Computed properties of W3Ge2Si4 (C2/m)

The starting structure is that of WSi2 (I4/mmm), with 1/3 of the Si replaced by Ge in one ordered arrangement.

Method
GPAW relaxed the cell in PBE, with GPAW's PBE PAW data sets, plane waves to 500 eV, Gaussian smearing of 0.1 eV. A copy was also relaxed with the machine-learned potential MACE-MPA-0.

Computing times, on virtual CPUs of a shared server
Method | k-points | One run
PBE (GPAW) | 8×8×7 | 2.9 min on 6 CPUs
MACE-MPA-0 | n/a | under 1 s on 1 CPU
One run is the wall time to compute the 9-atom cell from scratch, at fixed geometry with those k-points, plus any analysis of its bands, orbitals and charges, which differs between methods.

The density of states is a broadened average over interpolated bands, and can be 20% or more from the value at the Fermi level itself. The orbitals' densities at the program's own Fermi level add up to more than the PBE density of states. Two such values in three are over 10% too low, and some by half.

Structure
The crystal is monoclinic (C2/m). Its primitive cell in POSCAR format:
W3Ge2Si4
1.0
6.1178 -2.3119 -0.0246
6.1178 2.3119 -0.0246
-0.8507 0 4.5442
Si Ge W
4 2 3
Direct
0.2242 0.2242 0.6177
0.5534 0.5534 0.2828
0.4466 0.4466 0.7172
0.7758 0.7758 0.3823
0.113 0.113 0.0578
0.887 0.887 0.9422
0.3345 0.3345 0.1736
0.6655 0.6655 0.8264
0 0 0.5

Properties
Property | PBE | MACE-MPA-0
Formation energy (eV/atom) | −0.176 | −0.205
Volume per atom (Å³) | 14.27 | 14.08
Bulk modulus (GPa) | n/a | 259
Density of states at E_F (states/eV per atom) | 0.14 | n/a
Highest phonon at Γ (cm⁻¹) | 400 | 378

It has no band gap in PBE, and the states at the Fermi level are mainly W d.

Stability
At 0 K, PBE finds no imaginary vibration at the zone centre.